Relaxed structures: HfSiO4

Hydrostatic pressure was applied to HfSiO4. The atoms and the lattice relaxed at each pressure.

HfSiO4 (Cmmm), at 1.5 GPa, relaxed in PBEsol (VASP):
{"group": "Cmmm", "cell": {"a": 6.318, "b": 6.487, "c": 2.94}, "sites": [["Hf", "2a", 0, 0, 0], ["O", "4h", 0.2208, 0, 0.5], ["O", "4i", 0, 0.321, 0], ["Si", "2c", 0, 0.5, 0.5]]}

HfSiO4 (Cmmm), at 3 GPa, relaxed in PBEsol (VASP):
{"group": "Cmmm", "cell": {"a": 6.307, "b": 6.472, "c": 2.936}, "sites": [["Hf", "2a", 0, 0, 0], ["O", "4h", 0.221, 0, 0.5], ["O", "4i", 0, 0.3209, 0], ["Si", "2c", 0, 0.5, 0.5]]}

HfSiO4 (Cmmm), at 4.5 GPa, relaxed in PBEsol (VASP):
{"group": "Cmmm", "cell": {"a": 6.296, "b": 6.459, "c": 2.931}, "sites": [["Hf", "2a", 0, 0, 0], ["O", "4h", 0.2212, 0, 0.5], ["O", "4i", 0, 0.3209, 0], ["Si", "2c", 0, 0.5, 0.5]]}
